Monoclinic Al2PBr from first principles

Al2PBr was built from Ga2SbBr (Cm; itself made from GaTe by substitution) by replacing Ga by Al, then replacing Sb by P.

PBE+D3(BJ): plane-wave DFT, gave the structure

Computing times, on virtual CPUs of a shared Intel Xeon (Granite Rapids) server
Method | k-points | One run
PBE+D3(BJ) | 8×8×3 | 2.8 min on 1 CPU
One run is the wall time to compute the 12-atom cell from scratch, at fixed geometry with those k-points, plus any analysis of its bands, orbitals and charges, which differs between methods.

An atom moved by 1.0 Å as the cell relaxed, so its bonds may not be those that it was built with. A machine-learned potential finds that this structure, once disturbed, distorts and gains at least 36 meV per atom. The density of states is a broadened average over interpolated bands, and can be 20% or more from the value at the Fermi level itself. The orbitals' densities at the program's own Fermi level add up to more than the PBE+D3(BJ) density of states. Two such values in three are over 10% too low, and some by half. The formation energy's elemental references include the Br2 molecule and orthorhombic P.

The crystal is monoclinic, Cm (No. 8), with a = 16.750 Å, b = 3.821 Å, c = 10.414 Å, β = 111.2°. Its sites are Al 2a (0.9327, 0, 0.5949), 2a (0.2646, 0, 0.5233), 2a (0.6591, 0, 0.5247), 2a (0.2688, 0, 0.2747), 2a (0.4266, 0, 0.9354), 2a (0.5831, 0, 0.1002); Br 2a (0.8319, 0, 0.9512), 2a (0.0887, 0, 0.6546), 2a (0.5371, 0, 0.3118); P 2a (0.1550, 0, 0.0713), 2a (0.8507, 0, 0.3613), 2a (0.4018, 0, 0.6966).

Formation energy (eV/atom): PBE+D3(BJ) gives −0.378
Volume per atom (Å³): PBE+D3(BJ) gives 25.89
Density of states within 0.4 eV of E_F (states/eV per atom): PBE+D3(BJ) gives 0.15

It has no band gap in PBE+D3(BJ), and the states at the Fermi level are mainly Al p and P p.